Relaxed structures: WMoPt2

In WMoPt2, one Mo atom in 8 (next to 2 Mo, 8 Pt and 2 W) was replaced by Ta or Re. All runs used one cell of 32 atoms, in which the atoms and the lattice relaxed.

WMoPt2 (Pm), relaxed in PBEsol:
{"group": "Pm", "cell": {"a": 5.574, "b": 4.461, "c": 5.574, "beta": 119.63}, "sites": [["Mo", "1a", 0.179, 0, 0.3392], ["Mo", "1b", 0.3323, 0.5, 0.6653], ["Pt", "1a", 0.1651, 0, 0.8353], ["Pt", "1b", 0.3302, 0.5, 0.1662], ["Pt", "1b", 0.832, 0.5, 0.1672], ["Pt", "1b", 0.8338, 0.5, 0.6702], ["W", "1a", 0.6616, 0, 0.8233], ["W", "1a", 0.6659, 0, 0.3336]]}

WMoPt2 (Pm), relaxed in HSE06:
{"group": "Pm", "cell": {"a": 5.575, "b": 4.458, "c": 5.577, "beta": 119.27}, "sites": [["Mo", "1a", 0.1833, 0, 0.3409], ["Mo", "1b", 0.3318, 0.5, 0.6651], ["Pt", "1a", 0.1636, 0, 0.8361], ["Pt", "1b", 0.3281, 0.5, 0.1644], ["Pt", "1b", 0.8323, 0.5, 0.1675], ["Pt", "1b", 0.8354, 0.5, 0.6719], ["W", "1a", 0.6601, 0, 0.8208], ["W", "1a", 0.6651, 0, 0.3335]]}

Ta substituting for Mo (next to 2 Mo, 8 Pt and 2 W) in WMoPt2 (Pm), 1 in 8, relaxed in r2SCAN:
32
Lattice="-2.8273 -4.5059 -4.8621 2.8273 -4.5059 4.8621 -8.3834 0 4.8698" pbc="T T T"
Pt -4.206 -4.505 -4.06
Mo -5.673 -4.51 -1.651
W -2.813 -4.52 -1.617
Pt -4.203 -6.759 -0.809
Pt -1.393 -6.759 -0.783
Pt -4.201 -2.253 -0.81
Pt -1.404 -2.253 -0.845
Pt -6.974 -4.504 0.799
Pt -1.379 -4.507 0.802
W -9.816 -4.555 0.873
W -4.196 -4.511 0.87
Mo -8.389 -6.759 1.628
Pt -5.582 -6.759 1.611
Mo -2.789 -6.759 1.622
Pt 0.044 -6.759 1.635
Ta -8.357 -2.253 1.615
Pt -5.568 -2.253 1.61
Mo -2.786 -2.253 1.632
Pt -0.007 -2.253 1.595
Mo -8.46 -4.552 3.224
Mo -2.846 -4.502 3.211
W 0.015 -4.492 3.245
W -5.601 -4.505 3.255
W -5.601 0 3.255
Pt -4.161 -6.759 4.041
Pt -6.996 -2.253 4.032
Pt -4.166 -2.253 4.049
Pt -6.961 -6.759 4.084
W -6.989 -4.456 5.735
Pt -4.146 -4.508 5.661
W -1.369 -4.501 5.732
Mo -5.633 -4.46 8.086

Ta substituting for Mo (next to 2 Mo, 8 Pt and 2 W) in WMoPt2 (Pm), 1 in 8, relaxed in PBEsol:
32
Lattice="-2.8116 -4.4822 -4.8372 2.8116 -4.4822 4.8372 -8.3442 0 4.8492" pbc="T T T"
Mo -5.637 -4.486 -1.637
W -2.798 -4.494 -1.609
Pt -4.183 -6.723 -0.802
Pt -1.387 -6.723 -0.783
Pt -4.179 -2.241 -0.804
Pt -1.394 -2.241 -0.835
Pt -6.945 -4.483 0.799
Pt -1.379 -4.483 0.8
W -9.769 -4.527 0.866
W -4.177 -4.486 0.861
Mo -8.352 -6.723 1.627
Pt -5.555 -6.723 1.606
Mo -2.778 -6.723 1.618
Pt 0.039 -6.723 1.622
Ta -8.323 -2.241 1.614
Pt -5.544 -2.241 1.604
Mo -2.775 -2.241 1.626
Pt -0.005 -2.241 1.59
Mo -8.412 -4.524 3.215
W -5.573 -4.482 3.239
Mo -2.825 -4.478 3.2
W 0.014 -4.47 3.228
W -5.573 0 3.239
Pt -4.142 -6.723 4.023
Pt -6.958 -2.241 4.021
Pt -4.147 -2.241 4.031
Pt -6.932 -6.723 4.061
Pt -4.134 -4.482 5.636
Pt 1.433 -4.482 5.637
W -1.366 -4.478 5.698
W -6.957 -4.437 5.703
Mo -5.6 -4.44 8.052

Ta substituting for Mo (next to 2 Mo, 8 Pt and 2 W) in WMoPt2 (Pm), 1 in 8, relaxed in HSE06:
32
Lattice="-2.8219 -4.4844 -4.8557 2.8219 -4.4844 4.8557 -8.3425 0 4.849" pbc="T T T"
Pt -4.189 -4.483 -4.059
Mo -5.663 -4.489 -1.661
W -8.403 -4.485 -1.609
W -2.802 -4.5 -1.616
Pt -1.382 -6.727 -0.775
Pt -4.194 -2.242 -0.81
Pt -1.398 -2.242 -0.844
Pt -6.938 -4.483 0.785
Pt -1.367 -4.486 0.796
W -9.776 -4.54 0.864
W -4.177 -4.49 0.869
Mo -8.345 -6.727 1.612
Pt -5.557 -6.727 1.593
Mo -2.771 -6.727 1.614
Pt 0.046 -6.727 1.634
Ta -8.306 -2.242 1.596
Pt -5.541 -2.242 1.593
Mo -2.767 -2.242 1.625
Pt -0.01 -2.242 1.584
Mo -8.432 -4.536 3.203
W -5.581 -4.484 3.247
Mo -2.841 -4.479 3.195
W 0.019 -4.469 3.24
Pt -4.129 -6.727 4.029
Pt -6.97 -2.242 4.014
Pt -4.135 -2.242 4.037
Pt -1.364 -2.242 4.042
Pt -6.93 -6.727 4.073
Pt -4.116 -4.486 5.64
W -1.355 -4.479 5.725
W -6.954 -4.429 5.719
Mo -5.61 -4.433 8.059

Re substituting for Mo (next to 2 Mo, 8 Pt and 2 W) in WMoPt2 (Pm), 1 in 8, relaxed in r2SCAN:
32
Lattice="-2.836 -4.4734 -4.8793 2.836 -4.4734 4.8793 -8.3628 0 4.8603" pbc="T T T"
Mo -5.67 -4.474 -1.668
W -8.397 -4.473 -1.644
W -2.805 -4.474 -1.63
Pt -4.192 -6.71 -0.825
Pt -1.39 -6.71 -0.814
Pt -4.192 -2.237 -0.825
Pt -1.393 -2.237 -0.8
Pt -6.976 -4.469 0.791
Pt -1.369 -4.473 0.796
Pt -1.369 0 0.796
W -9.785 -4.455 0.851
W -4.191 -4.473 0.86
Mo -8.389 -6.71 1.618
Pt -5.586 -6.71 1.597
Mo -2.788 -6.71 1.631
Pt 0.006 -6.71 1.606
Re -8.388 -2.237 1.614
Pt -5.589 -2.237 1.6
Mo -2.79 -2.237 1.624
Pt 0.023 -2.237 1.609
Mo -8.429 -4.458 3.2
W -5.561 -4.474 3.235
Mo -2.834 -4.473 3.211
W 0.031 -4.473 3.249
Pt -6.965 -6.71 4.044
Pt -4.16 -6.71 4.063
Pt -6.961 -2.237 4.051
Pt -4.157 -2.237 4.064
W -6.949 -4.492 5.73
Pt -4.14 -4.478 5.671
W -1.355 -4.474 5.739
Mo -5.593 -4.489 8.079

Re substituting for Mo (next to 2 Mo, 8 Pt and 2 W) in WMoPt2 (Pm), 1 in 8, relaxed in PBEsol:
32
Lattice="-2.8181 -4.4533 -4.8499 2.8181 -4.4533 4.8499 -8.327 0 4.8407" pbc="T T T"
W -8.358 -4.453 -1.627
Mo -5.634 -4.453 -1.65
W -2.793 -4.454 -1.618
Pt -4.173 -6.68 -0.816
Pt -1.383 -6.68 -0.81
Pt -4.173 -2.227 -0.815
Pt -1.386 -2.227 -0.798
Pt -6.948 -4.45 0.794
Pt -1.368 -4.453 0.794
W -9.74 -4.436 0.848
Pt -1.368 0 0.794
W -4.172 -4.453 0.852
Mo -8.349 -6.68 1.617
Pt -5.559 -6.68 1.596
Mo -2.774 -6.68 1.624
Pt 0.006 -6.68 1.599
Re -8.349 -2.227 1.614
Pt -5.562 -2.227 1.598
Mo -2.777 -2.227 1.618
Pt 0.022 -2.227 1.601
W -5.54 -4.453 3.223
Mo -2.816 -4.454 3.2
W 0.025 -4.453 3.232
Mo -8.385 -4.439 3.194
Pt -6.936 -6.68 4.028
Pt -4.143 -6.68 4.042
Pt -6.932 -2.227 4.035
Pt -4.141 -2.227 4.042
Pt -4.13 -4.456 5.644
W -6.922 -4.471 5.698
W -1.354 -4.454 5.702
Mo -5.567 -4.468 8.043

Re substituting for Mo (next to 2 Mo, 8 Pt and 2 W) in WMoPt2 (Pm), 1 in 8, relaxed in HSE06:
32
Lattice="-2.8341 -4.4486 -4.8782 2.8341 -4.4486 4.8782 -8.3165 0 4.8355" pbc="T T T"
Pt -4.193 -4.449 -4.086
W -8.36 -4.449 -1.66
Mo -5.661 -4.45 -1.682
W -2.788 -4.449 -1.635
Pt -1.378 -6.673 -0.808
Pt -4.174 -2.224 -0.836
Pt -1.382 -2.224 -0.792
W -9.742 -4.431 0.834
Pt -6.941 -4.442 0.774
Pt -1.359 -4.449 0.792
W -4.171 -4.449 0.856
Mo -8.349 -6.673 1.6
Pt -5.561 -6.673 1.574
Mo -2.773 -6.673 1.625
Pt 0.004 -6.673 1.595
Re -8.35 -2.224 1.597
Pt -5.56 -2.224 1.578
Mo -2.775 -2.224 1.619
Pt 0.023 -2.224 1.599
Mo -8.399 -4.434 3.173
W -5.526 -4.449 3.219
Mo -2.827 -4.448 3.196
W 0.046 -4.448 3.244
Pt -6.929 -6.673 4.022
Pt -6.925 -2.224 4.029
Pt -1.342 -2.224 4.043
Pt -4.125 -6.673 4.051
Pt -4.123 -2.224 4.055
W -6.908 -4.466 5.712
Pt -4.107 -4.455 5.652
W -1.337 -4.448 5.734
Mo -5.565 -4.463 8.052
